Computed properties of Hf3Zr3N4O6 (Cm)

The starting structure is that of Hf3N2O3 (Cm), with 1/2 of the Hf replaced by Zr in one ordered arrangement.

Method
r2SCAN: meta-GGA DFT (VASP), gave the structure
HSE06@PBE: hybrid DFT (GPAW), at the r2SCAN geometry
PBEsol: plane-wave DFT (VASP), relaxed for itself

Computing times, on virtual CPUs of a shared server
Method | k-points | One run
r2SCAN (VASP) | 7×7×3 | not given
r2SCAN (GPAW) | 7×7×3 | 79 min on 8 CPUs
PBEsol (VASP) | 7×7×3 | not given
TPSS (VASP) | 7×7×3 | not given
HSE06@PBE (GPAW) | 4×4×2 | 16 min on 8 CPUs
One run is the wall time to compute the 16-atom cell from scratch, at fixed geometry with those k-points, plus any analysis of its bands, orbitals and charges, which differs between methods.

Structure
The crystal is monoclinic (Cm). Its primitive cell in extended XYZ format, in Å:
16
Lattice="0.0055 -5.2533 -2.02 0.0055 -5.2533 2.02 -10.5812 -0.0044 0" pbc="T T T"
N -4.476 -3.134 0
N -0.857 -3.199 0
N -7.899 -2.482 0
N -9.818 -7.381 0
O -1.234 -0.483 0
O -4.012 -0.459 0
O -6.458 -10.016 0
O -9.374 -10.068 0
O -6.043 -7.304 0
O -2.632 -7.893 0
Zr -5.988 -1.521 0
Zr -8.012 -8.497 0
Zr -4.591 -9.056 0
Hf -9.939 -1.553 0
Hf -2.607 -2.017 0
Hf -0.621 -9.024 0

Properties
Method | Band gap (eV) | Formation energy (eV/atom) | Volume per atom (Å³) | Harmonic-mean electron mass (m_e)
r2SCAN | 3.16 | −3.025 | 14.04 | 1.157
HSE06@PBE | 4.24 | n/a | n/a | n/a
PBEsol | 2.71 | −2.817 | 13.88 | 0.990

In r2SCAN the gap is indirect; the valence edge is mainly N p; the conduction edge is mainly Zr d.

Stability
At 0 K, the machine-learned potential MACE-MPA-0 finds no imaginary vibration in a supercell of 64 atoms.